Computed properties of MgLa2SiO6 (C2/m)

MgLa2SiO6 was derived from MgLa2TiO6 (C2/m) by replacing Ti by Si.

We optimised the atoms and lattice with plane-wave r2SCAN in our DFT code, keeping the symmetry. We then ran the hybrid HSE06 (VASP) on the result. For comparison we relaxed it with PBEsol (our DFT code) and the machine-learned potential MACE-MPA-0.

Computing times, on virtual CPUs of a shared AMD EPYC server
Method | k-points | One run
r2SCAN (our DFT code) | 6×6×6 | 55 s on 1 CPU
PBEsol (our DFT code) | 6×6×6 | 26 s on 1 CPU
MS1 (VASP) | 6×6×6 | not given
HSE06 (VASP) | 3×3×3 | not given
DD-RSH-CAM (our DFT code) | 3×3×3 | 43 s on 1 CPU
HSE06+BSE (VASP) | 5×5×5 | not given
MACE-MPA-0 | n/a | under 1 s on 1 CPU
One run is the wall time to compute the 10-atom cell from scratch, at fixed geometry with those k-points, plus any analysis of its bands, orbitals and charges, which differs between methods. One run of DD-RSH-CAM (our DFT code) leaves out the run for its permittivity. The time of a method with +BSE in its name includes its semilocal bands and screening, but not the run whose gap it borrows.

The crystal is monoclinic (C2/m). Its primitive cell in extended XYZ format, in Å:
10
Lattice="4.6612 -2.6894 -0.0036 4.6612 2.6894 -0.0036 -3.1253 0 4.4131" pbc="T T T"
O 1.786 0 0.976
O 4.411 0 3.43
O 3.969 -1.265 1.274
O 2.228 1.265 3.132
O 2.228 -1.265 3.132
O 3.969 1.265 1.274
Mg 0 0 0
Si 3.099 0 2.203
La -0.011 0 3.301
La 6.208 0 1.104

Property | Method and value
Band gap (eV) | r2SCAN gives 4.24, HSE06 gives 5.17, PBEsol gives 3.74
Formation energy (eV/atom) | r2SCAN gives −3.440, PBEsol gives −3.256, MACE-MPA-0 gives −3.300
Volume per atom (Å³) | r2SCAN gives 11.06, PBEsol gives 10.94, MACE-MPA-0 gives 11.31
Mean static permittivity | r2SCAN gives 24.5, PBEsol gives 24.7
Bulk modulus (GPa) | PBEsol gives 176
Harmonic-mean electron mass (m_e) | r2SCAN gives 0.694, PBEsol gives 0.711
Harmonic-mean hole mass (m_e) | r2SCAN gives 1.72, PBEsol gives 1.67
Mean electronic permittivity | r2SCAN gives 4.36, PBEsol gives 4.74

In r2SCAN the gap is indirect; the valence edge is mainly O p; the conduction edge is mainly La d. Excitons were added by the Bethe-Salpeter equation (HSE06+BSE, in VASP), on PBEsol bands moved rigidly to the gap of HSE06. The equation's k-mesh and limited bands can put its refractive index 5% off, or 10% near the absorption edge. HSE06's gap is often 1 to 3 eV too narrow in a wide-gap crystal, and about 1 eV in a thin film, which puts the excitons too low by as much, and an index up to 15% too high. In HSE06+BSE, the mean refractive index at 589 nm is 2.15.

At 0 K, r2SCAN finds no imaginary vibration at the zone centre, though MACE-MPA-0 finds it unstable against strain.